Tetragonal YMn2Ga4 from first principles

The starting structure is a calculated one from the Alexandria database (agm002161803).

Method
r2SCAN: meta-GGA DFT (our DFT code), gave the structure
HSE06: hybrid DFT (our DFT code), at the r2SCAN geometry
PBEsol: plane-wave DFT (our DFT code), relaxed for itself
PET-OMat-S: machine-learned potential, relaxed for itself

Computing times, on virtual CPUs of a shared AMD EPYC server
Method | k-points | One run
r2SCAN (our DFT code) | 9×9×9 | 1.9 min on 1 CPU
r2SCAN (GPAW) | 9×9×9 | not given
PBEsol (our DFT code) | 9×9×9 | 67 s on 1 CPU
TM (VASP) | 9×9×9 | not given
r2SCAN+rVV10 (our DFT code) | 9×9×9 | 65 s on 1 CPU
HSE06 (our DFT code) | 9×9×9 | 69 s on 16 CPUs
HSEsol (our DFT code) | 9×9×9 | 68 s on 16 CPUs
PET-OMat-S | n/a | under 1 s on 1 CPU
PBEsol+DMFT (w2dynamics) | 8×8×8 | not given
One run is the wall time to compute the 7-atom cell from scratch, at fixed geometry with those k-points, plus any analysis of its bands, orbitals and charges, which differs between methods. DMFT's k-points and times are for primitive cells, which can have fewer atoms, and one run covers its bands and all the iterations of its loop.

r2SCAN tends to overstate a metal's moments. The formation energy's elemental references include antiferromagnetic fcc Mn. HSE06 tends to make a metal's bands too wide and its moments too large, so a GGA is often nearer to measurement. The density of states is a broadened average over interpolated bands, and can be 20% or more from the value at the Fermi level itself. Bulk YMn2Ga4 was computed with parallel spins. At its relaxed geometry under PBEsol, the lower of two antiparallel starts ends within 15 meV per magnetic atom, so the true order is left open. That test may not hold for r2SCAN, which finds much larger moments.

Properties
Property | r2SCAN | HSE06 | PBEsol | PET-OMat-S
Formation energy (eV/atom) | −0.392 | n/a | −0.332 | −0.330
Spin moment per atom (μB) | 0.88 | 0.98 | 0.56 | n/a
Volume per atom (Å³) | 16.68 | n/a | 15.29 | 15.96
Bulk modulus (GPa) | n/a | n/a | 103 | n/a
Density of states at E_F (states/eV per atom) | 0.48 | 0.38 | 0.57 | n/a
Shear modulus (GPa) | n/a | n/a | 58 | n/a

It has no band gap in r2SCAN. It has none in HSE06 or HSEsol either. Dynamical mean-field theory (PBEsol+DMFT in w2dynamics; U = 6 eV and J = 0.76 eV on Mn d) describes the paramagnet at 600 K. Such results depend on U and J. The paramagnet is a bad metal, in which d electrons of Mn scatter too strongly to form quasiparticles, so it has no mass enhancement. It has unscreened d moments of up to 2.8 μB.

Stability
At 0 K, PBEsol finds no imaginary vibration at the zone centre, though PET-OMat-S finds almost no stiffness against one strain.

Structure
The crystal is tetragonal, I4/mmm (No. 139), with a = 6.637 Å, c = 5.302 Å. Its sites are Mn 4d (0, 1/2, 1/4); Ga 8h (0.304, 0.304, 0); Y 2a (0, 0, 0).